Relaxed structures: BeNi

In BeNi, every Ni atom was replaced by Pd or Au. Each began in the structure of BeNi, and the atoms and the lattice relaxed within its symmetry.

BeNi (Pm-3m), relaxed in MS2 (VASP):
{"group": "Pm-3m", "cell": {"a": 2.574}, "sites": [["Be", "1a", 0, 0, 0], ["Ni", "1b", 0.5, 0.5, 0.5]]}

BePd (Pm-3m), relaxed in MS2 (VASP):
{"group": "Pm-3m", "cell": {"a": 2.799}, "sites": [["Be", "1a", 0, 0, 0], ["Pd", "1b", 0.5, 0.5, 0.5]]}

BeAu (Pm-3m), relaxed in PBEsol (VASP):
{"group": "Pm-3m", "cell": {"a": 2.928}, "sites": [["Au", "1b", 0.5, 0.5, 0.5], ["Be", "1a", 0, 0, 0]]}

BeAu (Pm-3m), relaxed in PBE (Quantum ESPRESSO):
{"group": "Pm-3m", "cell": {"a": 2.96}, "sites": [["Au", "1b", 0.5, 0.5, 0.5], ["Be", "1a", 0, 0, 0]]}

BeAu (Pm-3m), relaxed in MS2 (VASP):
{"group": "Pm-3m", "cell": {"a": 2.923}, "sites": [["Au", "1b", 0.5, 0.5, 0.5], ["Be", "1a", 0, 0, 0]]}

BePd (Pm-3m), held on the lattice of BeNi, relaxed in PBEsol (VASP):
{"group": "Pm-3m", "cell": {"a": 2.584}, "sites": [["Be", "1a", 0, 0, 0], ["Pd", "1b", 0.5, 0.5, 0.5]]}

BePd (Pm-3m), held on the lattice of BeNi, relaxed in PBE (Quantum ESPRESSO):
{"group": "Pm-3m", "cell": {"a": 2.612}, "sites": [["Be", "1a", 0, 0, 0], ["Pd", "1b", 0.5, 0.5, 0.5]]}

BePd (Pm-3m), held on the lattice of BeNi, relaxed in MS2 (VASP):
{"group": "Pm-3m", "cell": {"a": 2.574}, "sites": [["Be", "1a", 0, 0, 0], ["Pd", "1b", 0.5, 0.5, 0.5]]}
